Relaxed structures: YbZnPb

The outermost plane of Zn on both faces of a (10-10) film of YbZnPb was replaced by Li, Cd or Hg. The film has 12 atoms in its cell. They relaxed, at the in-plane lattice that an earlier step gave it.

A (10-10) film of YbZnPb, about 8 Å thick, relaxed in PBEsol (our DFT code):
12
Lattice="4.6919 0 0 0 7.3342 0 0 0 19.7722" pbc="T T F"
Pb 0 5.32 6.295
Zn 0 2.454 6.501
Yb 2.346 7.295 7.58
Yb 2.346 3.698 7.909
Zn 0 5.8 9.093
Pb 0 1.572 9.161
Pb 2.346 5.24 10.611
Zn 2.346 2.133 10.679
Yb 0 0.03 11.863
Yb 0 3.628 12.192
Zn 2.346 6.121 13.271
Pb 2.346 1.653 13.478

A (10-10) film of YbZnPb, about 8 Å thick, relaxed in r2SCAN (VASP):
12
Lattice="4.6919 0 0 0 7.3342 0 0 0 19.7722" pbc="T T F"
Pb 0 5.332 6.268
Zn 0 2.597 6.536
Yb 2.346 7.247 7.602
Yb 2.346 3.693 7.983
Pb 0 1.494 9.097
Zn 0 5.776 9.097
Zn 2.346 2.109 10.676
Pb 2.346 5.161 10.675
Yb 0 0.026 11.789
Yb 0 3.58 12.17
Zn 2.346 6.264 13.236
Pb 2.346 1.665 13.504

A (10-10) film of YbZnPb, about 8 Å thick, with Li for the outermost Zn, relaxed in PBEsol (our DFT code):
12
Lattice="4.6919 0 0 0 7.3342 0 0 0 20.1823" pbc="T T F"
Li 0 2.322 6.309
Pb 0 5.363 6.624
Yb 2.346 7.216 8.037
Yb 2.346 3.796 8.248
Pb 0 1.688 9.16
Zn 0 5.753 9.406
Zn 2.346 2.086 10.776
Pb 2.346 5.355 11.022
Yb 0 0.129 11.934
Yb 0 3.549 12.146
Pb 2.346 1.696 13.558
Li 2.346 5.989 13.873

A (10-10) film of YbZnPb, about 8 Å thick, with Li for the outermost Zn, relaxed in r2SCAN (VASP):
12
Lattice="4.6919 0 0 0 7.3342 0 0 0 20.1823" pbc="T T F"
Li 0 2.384 6.317
Pb 0 5.353 6.588
Yb 2.346 7.208 8.036
Yb 2.346 3.777 8.278
Pb 0 1.632 9.173
Zn 0 5.785 9.373
Zn 2.346 2.118 10.809
Pb 2.346 5.299 11.009
Yb 0 0.11 11.904
Yb 0 3.541 12.146
Pb 2.346 1.686 13.595
Li 2.346 6.051 13.866

A (10-10) film of YbZnPb, about 8 Å thick, with Cd for the outermost Zn, relaxed in PBEsol (our DFT code):
12
Lattice="4.6919 0 0 0 7.3342 0 0 0 20.1823" pbc="T T F"
Cd 0 2.186 6.39
Pb 0 5.433 6.498
Yb 2.346 7.323 7.828
Yb 2.346 3.721 8.035
Zn 0 5.846 9.31
Pb 0 1.63 9.407
Pb 2.346 5.297 10.775
Zn 2.346 2.179 10.873
Yb 0 0.054 12.147
Yb 0 3.656 12.354
Pb 2.346 1.766 13.685
Cd 2.346 5.853 13.793

A (10-10) film of YbZnPb, about 8 Å thick, with Cd for the outermost Zn, relaxed in r2SCAN (VASP):
12
Lattice="4.6919 0 0 0 7.3342 0 0 0 20.1823" pbc="T T F"
Cd 0 2.368 6.383
Pb 0 5.434 6.481
Yb 2.346 7.278 7.845
Yb 2.346 3.713 8.098
Pb 0 1.543 9.349
Zn 0 5.803 9.321
Pb 2.346 5.21 10.833
Zn 2.346 2.136 10.861
Yb 0 0.046 12.084
Yb 0 3.611 12.337
Pb 2.346 1.767 13.702
Cd 2.346 6.035 13.799

A (10-10) film of YbZnPb, about 8 Å thick, with Hg for the outermost Zn, relaxed in PBEsol (our DFT code):
12
Lattice="4.6919 0 0 0 7.3342 0 0 0 20.1823" pbc="T T F"
Hg 0 2.074 6.4
Pb 0 5.498 6.492
Yb 2.346 0.029 7.805
Yb 2.346 3.697 7.925
Zn 0 5.882 9.295
Pb 0 1.625 9.487
Pb 2.346 5.293 10.695
Zn 2.346 2.215 10.887
Yb 0 0.03 12.257
Yb 0 3.696 12.377
Pb 2.346 1.83 13.69
Hg 2.346 5.741 13.782

A (10-10) film of YbZnPb, about 8 Å thick, with Hg for the outermost Zn, relaxed in r2SCAN (VASP):
12
Lattice="4.6919 0 0 0 7.3342 0 0 0 20.1823" pbc="T T F"
Hg 0 2.295 6.359
Pb 0 5.506 6.466
Yb 2.346 7.315 7.837
Yb 2.346 3.682 7.978
Zn 0 5.803 9.298
Pb 0 1.539 9.438
Pb 2.346 5.207 10.744
Zn 2.346 2.136 10.885
Yb 0 0.014 12.204
Yb 0 3.648 12.345
Pb 2.346 1.839 13.716
Hg 2.346 5.962 13.824
